Relaxed structures: CaZn2Sn2

One point defect at a time was put into CaZn2Sn2: Sn-on-Ca antisite; Zn vacancy (5-fold site); Zn-on-Sn antisite (4-fold site). The perfect cell has 30 atoms. Its lattice was held, and the atoms relaxed.

CaZn2Sn2 (P4/nmm), relaxed in r2SCAN:
{"group": "P4/nmm", "origin": 2, "cell": {"a": 4.54, "c": 11.309}, "sites": [["Ca", "2c", 0.25, 0.25, 0.76], ["Sn", "2b", 0.25, 0.75, 0.5], ["Sn", "2c", 0.25, 0.25, 0.1342], ["Zn", "2a", 0.25, 0.75, 0], ["Zn", "2c", 0.25, 0.25, 0.3605]]}

CaZn2Sn2 (P4/nmm), relaxed in PBEsol:
{"group": "P4/nmm", "origin": 2, "cell": {"a": 4.503, "c": 11.252}, "sites": [["Ca", "2c", 0.25, 0.25, 0.7621], ["Sn", "2b", 0.25, 0.75, 0.5], ["Sn", "2c", 0.25, 0.25, 0.1336], ["Zn", "2a", 0.25, 0.75, 0], ["Zn", "2c", 0.25, 0.25, 0.3597]]}

A neutral Sn-on-Ca antisite in CaZn2Sn2 (P4/nmm), 30-atom cell, relaxed in r2SCAN:
{"group": "Cmm2", "cell": {"a": 6.421, "b": 19.263, "c": 11.309}, "sites": [["Ca", "2b", 0, 0.5, 0.7628], ["Ca", "4e", 0, 0.1658, 0.7612], ["Ca", "4e", 0, 0.3329, 0.2448], ["Sn", "2a", 0, 0, 0.2107], ["Sn", "2a", 0, 0, 0.8678], ["Sn", "2b", 0, 0.5, 0.1354], ["Sn", "4c", 0.25, 0.25, 0.5015], ["Sn", "4e", 0, 0.1662, 0.136], ["Sn", "4e", 0, 0.3313, 0.8646], ["Sn", "8f", 0.2496, 0.0833, 0.5012], ["Zn", "2a", 0, 0, 0.6411], ["Zn", "2b", 0, 0.5, 0.3616], ["Zn", "4c", 0.25, 0.25, 0.0013], ["Zn", "4e", 0, 0.1656, 0.3618], ["Zn", "4e", 0, 0.3341, 0.6396], ["Zn", "8f", 0.2465, 0.4151, 0.9984]]}

A neutral Sn-on-Ca antisite in CaZn2Sn2 (P4/nmm), 30-atom cell, relaxed in PBEsol:
{"group": "Cmm2", "cell": {"a": 6.369, "b": 19.106, "c": 11.252}, "sites": [["Ca", "2b", 0, 0.5, 0.7646], ["Ca", "4e", 0, 0.1658, 0.7626], ["Ca", "4e", 0, 0.3327, 0.2416], ["Sn", "2a", 0, 0, 0.228], ["Sn", "2a", 0, 0, 0.8679], ["Sn", "2b", 0, 0.5, 0.1339], ["Sn", "4c", 0.25, 0.25, 0.4997], ["Sn", "4e", 0, 0.1656, 0.1345], ["Sn", "4e", 0, 0.3316, 0.8647], ["Sn", "8f", 0.2498, 0.0833, 0.5007], ["Zn", "2a", 0, 0, 0.6414], ["Zn", "2b", 0, 0.5, 0.36], ["Zn", "4c", 0.25, 0.25, 0.001], ["Zn", "4e", 0, 0.1651, 0.3598], ["Zn", "4e", 0, 0.3334, 0.6397], ["Zn", "8f", 0.2475, 0.4155, 0.9986]]}

A neutral Zn vacancy (5-fold site) in CaZn2Sn2 (P4/nmm), 30-atom cell, relaxed in r2SCAN:
{"group": "Cmm2", "cell": {"a": 6.421, "b": 19.263, "c": 11.309}, "sites": [["Ca", "2a", 0, 0, 0.2458], ["Ca", "2b", 0, 0.5, 0.7556], ["Ca", "4e", 0, 0.1689, 0.7584], ["Ca", "4e", 0, 0.3354, 0.245], ["Sn", "2a", 0, 0, 0.8274], ["Sn", "2b", 0, 0.5, 0.1313], ["Sn", "4c", 0.25, 0.25, 0.4982], ["Sn", "4e", 0, 0.1653, 0.1342], ["Sn", "4e", 0, 0.3364, 0.8719], ["Sn", "8f", 0.2431, 0.0794, 0.5093], ["Zn", "2b", 0, 0.5, 0.3601], ["Zn", "4c", 0.25, 0.25, 0.0025], ["Zn", "4e", 0, 0.1632, 0.3621], ["Zn", "4e", 0, 0.3338, 0.6424], ["Zn", "8f", 0.227, 0.0754, 0.9932]]}

A neutral Zn vacancy (5-fold site) in CaZn2Sn2 (P4/nmm), 30-atom cell, relaxed in PBEsol:
{"group": "Cmm2", "cell": {"a": 6.369, "b": 19.106, "c": 11.252}, "sites": [["Ca", "2a", 0, 0, 0.2474], ["Ca", "2b", 0, 0.5, 0.7577], ["Ca", "4e", 0, 0.1712, 0.7611], ["Ca", "4e", 0, 0.3349, 0.2448], ["Sn", "2a", 0, 0, 0.8135], ["Sn", "2b", 0, 0.5, 0.1293], ["Sn", "4c", 0.25, 0.25, 0.4977], ["Sn", "4e", 0, 0.164, 0.1336], ["Sn", "4e", 0, 0.3374, 0.8747], ["Sn", "8f", 0.2436, 0.0793, 0.5123], ["Zn", "2b", 0, 0.5, 0.3598], ["Zn", "4c", 0.25, 0.25, 0.0043], ["Zn", "4e", 0, 0.1618, 0.3621], ["Zn", "4e", 0, 0.3325, 0.6446], ["Zn", "8f", 0.2212, 0.0733, 0.9894]]}

A neutral Zn-on-Sn antisite (4-fold site) in CaZn2Sn2 (P4/nmm), 30-atom cell, relaxed in r2SCAN:
{"group": "C222", "cell": {"a": 6.421, "b": 19.263, "c": 11.309}, "sites": [["Ca", "4k", 0.25, 0.25, 0.2481], ["Ca", "8l", 0.2481, 0.0828, 0.7544], ["Sn", "2c", 0, 0.5, 0.5], ["Sn", "4h", 0, 0.1609, 0.5], ["Sn", "4h", 0, 0.3368, 0.5], ["Sn", "4k", 0.25, 0.25, 0.8633], ["Sn", "8l", 0.2483, 0.4161, 0.1356], ["Zn", "2a", 0, 0, 0], ["Zn", "2b", 0, 0.5, 0], ["Zn", "2d", 0, 0, 0.5], ["Zn", "4g", 0, 0.1666, 0], ["Zn", "4g", 0, 0.3325, 0], ["Zn", "4k", 0.25, 0.25, 0.6349], ["Zn", "8l", 0.2313, 0.0748, 0.3627]]}

A neutral Zn-on-Sn antisite (4-fold site) in CaZn2Sn2 (P4/nmm), 30-atom cell, relaxed in PBEsol:
{"group": "C222", "cell": {"a": 6.369, "b": 19.106, "c": 11.252}, "sites": [["Ca", "4k", 0.25, 0.25, 0.2464], ["Ca", "8l", 0.2484, 0.0828, 0.7554], ["Sn", "2c", 0, 0.5, 0.5], ["Sn", "4h", 0, 0.1613, 0.5], ["Sn", "4h", 0, 0.3367, 0.5], ["Sn", "4k", 0.25, 0.25, 0.8636], ["Sn", "8l", 0.2482, 0.4161, 0.1354], ["Zn", "2a", 0, 0, 0], ["Zn", "2b", 0, 0.5, 0], ["Zn", "2d", 0, 0, 0.5], ["Zn", "4g", 0, 0.1666, 0], ["Zn", "4g", 0, 0.3325, 0], ["Zn", "4k", 0.25, 0.25, 0.6355], ["Zn", "8l", 0.2301, 0.0745, 0.3623]]}
